Relaxed structures from a DFT study of 2H-MoSe2 (P63/mmc) with Re on 12.5% of the Mo sites (2.0×10²¹ cm⁻³); bulk layered crystal, periodic array of neutral dopants, at the undoped r2SCAN+rVV10 lattice

They can include metastable forms, forms that only their symmetry keeps from distorting, and reference structures, such as a clean host or a free molecule. Many lattices were held, and may come from another functional.

A doped cell (Mo7ReSe16), relaxed in r2SCAN+rVV10 on the undoped crystal's lattice:
{"group": "P-6m2", "cell": {"a": 6.611, "c": 13.093}, "sites": [["Mo", "1a", 0, 0, 0], ["Mo", "3j", 0.0003, 0.5001, 0], ["Mo", "3k", 0.3266, 0.1633, 0.5], ["Re", "1d", "1/3", "2/3", 0.5], ["Se", "2g", 0, 0, 0.371], ["Se", "2h", "1/3", "2/3", 0.127], ["Se", "6n", 0.0019, 0.5009, 0.3745], ["Se", "6n", 0.3334, 0.1667, 0.1269]]}
